Relaxed structures: Ta3In

In Ta3In, every In atom was replaced by Mg, Ga, Tl or Pb. Each began in the structure of Ta3In, and the atoms and the lattice relaxed within its symmetry.

Ta3In (P4/mmm), relaxed in GAM (VASP):
{"group": "P4/mmm", "cell": {"a": 3.441, "c": 6.41}, "sites": [["In", "1b", 0, 0, 0.5], ["Ta", "1a", 0, 0, 0], ["Ta", "2h", 0.5, 0.5, 0.2312]]}

Ta3Mg (P4/mmm), relaxed in PBEsol (our DFT code):
{"group": "P4/mmm", "cell": {"a": 3.36, "c": 6.448}, "sites": [["Mg", "1b", 0, 0, 0.5], ["Ta", "1a", 0, 0, 0], ["Ta", "2h", 0.5, 0.5, 0.2274]]}

Ta3Mg (P4/mmm), relaxed in GAM (VASP):
{"group": "P4/mmm", "cell": {"a": 3.38, "c": 6.493}, "sites": [["Mg", "1b", 0, 0, 0.5], ["Ta", "1a", 0, 0, 0], ["Ta", "2h", 0.5, 0.5, 0.2358]]}

Ta3Mg (P4/mmm), relaxed in r2SCAN+SOC (our DFT code):
{"group": "P4/mmm", "cell": {"a": 3.379, "c": 6.496}, "sites": [["Mg", "1b", 0, 0, 0.5], ["Ta", "1a", 0, 0, 0], ["Ta", "2h", 0.5, 0.5, 0.228]]}

Ta3Mg (P4/mmm), relaxed in HSE06 (our DFT code):
{"group": "P4/mmm", "cell": {"a": 3.381, "c": 6.537}, "sites": [["Mg", "1b", 0, 0, 0.5], ["Ta", "1a", 0, 0, 0], ["Ta", "2h", 0.5, 0.5, 0.2251]]}

Ta3Mg (P4/mmm), relaxed in HISS (our DFT code):
{"group": "P4/mmm", "cell": {"a": 3.376, "c": 6.532}, "sites": [["Mg", "1b", 0, 0, 0.5], ["Ta", "1a", 0, 0, 0], ["Ta", "2h", 0.5, 0.5, 0.2254]]}

Ta3Mg (P4/mmm), relaxed in LDA (SIESTA):
{"group": "P4/mmm", "cell": {"a": 3.326, "c": 6.378}, "sites": [["Mg", "1b", 0, 0, 0.5], ["Ta", "1a", 0, 0, 0], ["Ta", "2h", 0.5, 0.5, 0.2271]]}

Ta3Ga (P4/mmm), relaxed in r2SCAN (our DFT code):
{"group": "P4/mmm", "cell": {"a": 3.377, "c": 5.996}, "sites": [["Ga", "1b", 0, 0, 0.5], ["Ta", "1a", 0, 0, 0], ["Ta", "2h", 0.5, 0.5, 0.2584]]}

Ta3Ga (P4/mmm), relaxed in PBEsol (our DFT code):
{"group": "P4/mmm", "cell": {"a": 3.362, "c": 5.947}, "sites": [["Ga", "1b", 0, 0, 0.5], ["Ta", "1a", 0, 0, 0], ["Ta", "2h", 0.5, 0.5, 0.2585]]}

Ta3Ga (P4/mmm), relaxed in GAM (VASP):
{"group": "P4/mmm", "cell": {"a": 3.374, "c": 6.084}, "sites": [["Ga", "1b", 0, 0, 0.5], ["Ta", "1a", 0, 0, 0], ["Ta", "2h", 0.5, 0.5, 0.2568]]}

Ta3Ga (P4/mmm), relaxed in r2SCAN+SOC (our DFT code):
{"group": "P4/mmm", "cell": {"a": 3.376, "c": 5.995}, "sites": [["Ga", "1b", 0, 0, 0.5], ["Ta", "1a", 0, 0, 0], ["Ta", "2h", 0.5, 0.5, 0.2585]]}

Ta3Ga (P4/mmm), relaxed in HSE06 (our DFT code):
{"group": "P4/mmm", "cell": {"a": 3.375, "c": 6.021}, "sites": [["Ga", "1b", 0, 0, 0.5], ["Ta", "1a", 0, 0, 0], ["Ta", "2h", 0.5, 0.5, 0.2567]]}

Ta3Ga (P4/mmm), relaxed in HISS (our DFT code):
{"group": "P4/mmm", "cell": {"a": 3.362, "c": 6.027}, "sites": [["Ga", "1b", 0, 0, 0.5], ["Ta", "1a", 0, 0, 0], ["Ta", "2h", 0.5, 0.5, 0.2566]]}

Ta3Tl (P4/mmm), relaxed in r2SCAN (our DFT code):
{"group": "P4/mmm", "cell": {"a": 3.45, "c": 6.367}, "sites": [["Ta", "1a", 0, 0, 0], ["Ta", "2h", 0.5, 0.5, 0.2286], ["Tl", "1b", 0, 0, 0.5]]}

Ta3Tl (P4/mmm), relaxed in PBEsol (our DFT code):
{"group": "P4/mmm", "cell": {"a": 3.425, "c": 6.344}, "sites": [["Ta", "1a", 0, 0, 0], ["Ta", "2h", 0.5, 0.5, 0.2285], ["Tl", "1b", 0, 0, 0.5]]}

Ta3Tl (P4/mmm), relaxed in GAM (VASP):
{"group": "P4/mmm", "cell": {"a": 3.455, "c": 6.47}, "sites": [["Ta", "1a", 0, 0, 0], ["Ta", "2h", 0.5, 0.5, 0.2273], ["Tl", "1b", 0, 0, 0.5]]}

Ta3Tl (P4/mmm), relaxed in r2SCAN+SOC (our DFT code):
{"group": "P4/mmm", "cell": {"a": 3.448, "c": 6.338}, "sites": [["Ta", "1a", 0, 0, 0], ["Ta", "2h", 0.5, 0.5, 0.2313], ["Tl", "1b", 0, 0, 0.5]]}

Ta3Tl (P4/mmm), relaxed in HSE06 (our DFT code):
{"group": "P4/mmm", "cell": {"a": 3.445, "c": 6.361}, "sites": [["Ta", "1a", 0, 0, 0], ["Ta", "2h", 0.5, 0.5, 0.2301], ["Tl", "1b", 0, 0, 0.5]]}

Ta3Tl (P4/mmm), relaxed in HISS (our DFT code):
{"group": "P4/mmm", "cell": {"a": 3.44, "c": 6.324}, "sites": [["Ta", "1a", 0, 0, 0], ["Ta", "2h", 0.5, 0.5, 0.2316], ["Tl", "1b", 0, 0, 0.5]]}

Ta3Pb (P4/mmm), relaxed in r2SCAN (our DFT code):
{"group": "P4/mmm", "cell": {"a": 3.53, "c": 6.172}, "sites": [["Pb", "1b", 0, 0, 0.5], ["Ta", "1a", 0, 0, 0], ["Ta", "2h", 0.5, 0.5, 0.2327]]}

Ta3Pb (P4/mmm), relaxed in PBEsol (our DFT code):
{"group": "P4/mmm", "cell": {"a": 3.501, "c": 6.173}, "sites": [["Pb", "1b", 0, 0, 0.5], ["Ta", "1a", 0, 0, 0], ["Ta", "2h", 0.5, 0.5, 0.2309]]}

Ta3Pb (P4/mmm), relaxed in GAM (VASP):
{"group": "P4/mmm", "cell": {"a": 3.524, "c": 6.277}, "sites": [["Pb", "1b", 0, 0, 0.5], ["Ta", "1a", 0, 0, 0], ["Ta", "2h", 0.5, 0.5, 0.2318]]}

Ta3Pb (P4/mmm), relaxed in r2SCAN+SOC (our DFT code):
{"group": "P4/mmm", "cell": {"a": 3.526, "c": 6.167}, "sites": [["Pb", "1b", 0, 0, 0.5], ["Ta", "1a", 0, 0, 0], ["Ta", "2h", 0.5, 0.5, 0.2335]]}

Ta3Pb (P4/mmm), relaxed in HSE06 (our DFT code):
{"group": "P4/mmm", "cell": {"a": 3.534, "c": 6.132}, "sites": [["Pb", "1b", 0, 0, 0.5], ["Ta", "1a", 0, 0, 0], ["Ta", "2h", 0.5, 0.5, 0.2341]]}

Ta3Pb (P4/mmm), relaxed in HISS (our DFT code):
{"group": "P4/mmm", "cell": {"a": 3.528, "c": 6.096}, "sites": [["Pb", "1b", 0, 0, 0.5], ["Ta", "1a", 0, 0, 0], ["Ta", "2h", 0.5, 0.5, 0.2363]]}

Ta3Mg (P4/mmm), held on the lattice of Ta3In, relaxed in r2SCAN (our DFT code):
{"group": "P4/mmm", "cell": {"a": 3.431, "c": 6.358}, "sites": [["Mg", "1b", 0, 0, 0.5], ["Ta", "1a", 0, 0, 0], ["Ta", "2h", 0.5, 0.5, 0.2296]]}

Ta3Mg (P4/mmm), held on the lattice of Ta3In, relaxed in PBEsol (our DFT code):
{"group": "P4/mmm", "cell": {"a": 3.408, "c": 6.324}, "sites": [["Mg", "1b", 0, 0, 0.5], ["Ta", "1a", 0, 0, 0], ["Ta", "2h", 0.5, 0.5, 0.2297]]}

Ta3Mg (P4/mmm), held on the lattice of Ta3In, relaxed in GAM (VASP):
{"group": "P4/mmm", "cell": {"a": 3.441, "c": 6.41}, "sites": [["Mg", "1b", 0, 0, 0.5], ["Ta", "1a", 0, 0, 0], ["Ta", "2h", 0.5, 0.5, 0.2355]]}

Ta3Mg (P4/mmm), held on the lattice of Ta3In, relaxed in r2SCAN+SOC (our DFT code):
{"group": "P4/mmm", "cell": {"a": 3.432, "c": 6.348}, "sites": [["Mg", "1b", 0, 0, 0.5], ["Ta", "1a", 0, 0, 0], ["Ta", "2h", 0.5, 0.5, 0.2303]]}

Ta3Mg (P4/mmm), held on the lattice of Ta3In, relaxed in HSE06 (our DFT code):
{"group": "P4/mmm", "cell": {"a": 3.429, "c": 6.36}, "sites": [["Mg", "1b", 0, 0, 0.5], ["Ta", "1a", 0, 0, 0], ["Ta", "2h", 0.5, 0.5, 0.2288]]}

Ta3Mg (P4/mmm), held on the lattice of Ta3In, relaxed in HISS (our DFT code):
{"group": "P4/mmm", "cell": {"a": 3.425, "c": 6.327}, "sites": [["Mg", "1b", 0, 0, 0.5], ["Ta", "1a", 0, 0, 0], ["Ta", "2h", 0.5, 0.5, 0.2296]]}
